Crystal record: Rh5In6 (Immm)

The starting structure is a calculated one from the Alexandria database (agm005538011).

How was it computed?
We optimised the atoms and lattice with plane-wave r2SCAN in our DFT code, keeping the symmetry. For comparison we relaxed it with PBEsol (our DFT code), the machine-learned potential PET-MAD-S 1.6 and the hybrid HISS (our DFT code).

Computing times, on virtual CPUs of a shared Intel Xeon server
Method | k-points | One run
r2SCAN (our DFT code) | 7×7×7 | 2.2 min on 2 CPUs
r2SCAN (VASP) | 7×7×7 | not given
PBEsol (our DFT code) | 7×7×7 | 2.6 min on 1 CPU
SCAN (VASP) | 7×7×7 | not given
MS-PBEl (VASP) | 7×7×7 | not given
HISS (our DFT code) | 7×7×7 | 87 s on 12 CPUs
HSE06 (our DFT code) | 7×7×7 | 70 s on 12 CPUs
PET-MAD-S 1.6 | n/a | under 1 s on 1 CPU
One run is the wall time to compute the 11-atom cell from scratch, at fixed geometry with those k-points, plus any analysis of its bands, orbitals and charges, which differs between methods.

HISS tends to make a metal's bands too wide and its moments too large, so a GGA is often nearer to measurement. HISS is a doubly range-separated hybrid on PBE, with exact exchange only at middle range. The density of states is a broadened average over interpolated bands, and can be 20% or more from the value at the Fermi level itself.

Where are the atoms?
data_Rh5In6
_symmetry_space_group_name_H-M 'Immm'
_symmetry_Int_Tables_number 71
_cell_length_a 4.545
_cell_length_b 6.253
_cell_length_c 13.634
_cell_angle_alpha 90
_cell_angle_beta 90
_cell_angle_gamma 90
loop_
_atom_site_label
_atom_site_fract_x
_atom_site_fract_y
_atom_site_fract_z
Rh1 0 0 0
Rh2 0 0 0.3287
Rh3 0.5 0 0.1626
In1 0 0.2383 0.5
In2 0 0.2562 0.1632

What is known of its stability?
At 0 K, PBEsol finds no imaginary vibration at the zone centre.

What does the calculation predict?
Method | Formation energy (eV/atom) | Bulk modulus (GPa) | Density of states within 0.4 eV of E_F (states/eV per atom) | Shear modulus (GPa)
r2SCAN | −0.504 | n/a | 0.40 | n/a
PBEsol | −0.415 | 150 | 0.42 | 59
PET-MAD-S 1.6 | −0.509 | 124 | n/a | 53
HISS | n/a | n/a | 0.28 | n/a